Relaxed structures: SrCo2Sb2

Films of SrCo2Sb2 with (101) faces were cut to different thicknesses. Each has the bulk's composition, and bare surfaces. Indices refer to the conventional cell of the ordered crystal (I4/mmm). The in-plane lattice was held at the bulk's, and all atoms relaxed.

SrCo2Sb2 (I4/mmm), spin-polarized, relaxed in r2SCAN+rVV10:
{"group": "I4/mmm", "cell": {"a": 4.363, "c": 10.947}, "sites": [["Co", "4d", 0, 0.5, 0.25], ["Sb", "4e", 0, 0, 0.3592], ["Sr", "2a", 0, 0, 0]]}

The (101) surface of SrCo2Sb2 (I4/mmm), 4.0 Å film, spin-polarized, relaxed in r2SCAN:
5
Lattice="4.3819 0 0 -2.191 5.9294 0 0 0 15.8949" pbc="T T F"
Sb 2.191 0.71 6.192
Co 0 1.367 7.32
Sr 2.191 4.339 7.947
Co 2.191 1.382 8.575
Sb 0 2.039 9.703

The (101) surface of SrCo2Sb2 (I4/mmm), 4.0 Å film, spin-polarized, relaxed in PBEsol:
5
Lattice="4.316 0 0 -2.158 5.8928 0 0 0 15.8949" pbc="T T F"
Sb 2.158 0.92 6.21
Co 0 1.364 7.317
Sr 2.158 4.312 7.947
Co 2.158 1.367 8.578
Sb 0 1.811 9.684

The (101) surface of SrCo2Sb2 (I4/mmm), 4.0 Å film, spin-polarized, relaxed in r2SCAN+rVV10:
5
Lattice="4.3625 0 0 -2.1812 5.8917 0 0 0 15.8949" pbc="T T F"
Sb 2.181 0.722 6.185
Co 0 1.371 7.322
Sr 2.181 4.311 7.947
Co 2.181 1.36 8.573
Sb 0 2.01 9.71

The (101) surface of SrCo2Sb2 (I4/mmm), 8.0 Å film, spin-polarized, relaxed in r2SCAN:
10
Lattice="4.3819 0 0 -2.191 5.9294 0 0 0 19.9111" pbc="T T F"
Sb 2.191 0.876 6
Co 0 1.468 7.154
Sr 2.191 4.371 7.683
Co 2.191 1.257 8.461
Sb 0 2.051 9.643
Sb 0 5.037 10.268
Co 2.191 5.83 11.451
Sr 2.191 2.716 12.228
Co 0 5.62 12.757
Sb 0 0.283 13.911

The (101) surface of SrCo2Sb2 (I4/mmm), 8.0 Å film, spin-polarized, relaxed in PBEsol:
10
Lattice="4.316 0 0 -2.158 5.8928 0 0 0 19.9111" pbc="T T F"
Sb 2.158 1.002 6.322
Co 0 1.555 7.289
Sr 2.158 4.313 7.651
Co 2.158 1.106 8.814
Sb 0 2.046 9.63
Sb 0 4.998 10.282
Co 0 0.045 11.097
Sr 2.158 2.731 12.26
Co 0 5.489 12.622
Sb 0 0.149 13.589

The (101) surface of SrCo2Sb2 (I4/mmm), 8.0 Å film, spin-polarized, relaxed in r2SCAN+rVV10:
10
Lattice="4.3625 0 0 -2.1812 5.8917 0 0 0 19.9111" pbc="T T F"
Sb 2.181 0.871 6.007
Co 0 1.466 7.163
Sr 2.181 4.343 7.688
Co 2.181 1.244 8.468
Sb 0 2.034 9.648
Sb 0 5.008 10.263
Co 2.181 5.798 11.443
Sr 2.181 2.7 12.223
Co 0 5.577 12.748
Sb 0 0.28 13.905

The (101) surface of SrCo2Sb2 (I4/mmm), 12.0 Å film, spin-polarized, relaxed in r2SCAN+rVV10:
15
Lattice="4.3625 0 0 -2.1812 5.8917 0 0 0 23.9273" pbc="T T F"
Sb 2.181 0.516 6.14
Co 0 1.328 7.101
Sr 2.181 4.184 7.681
Co 2.181 1.021 8.672
Sb 0 2.084 9.491
Sb 0 4.992 10.431
Co 0 0.123 11.036
Sr 2.181 2.731 11.964
Co 0 5.339 12.891
Sb 0 0.47 13.496
Sb 0 3.379 14.436
Co 2.181 4.442 15.255
Sr 2.181 1.278 16.246
Co 0 4.134 16.826
Sb 2.181 4.946 17.787
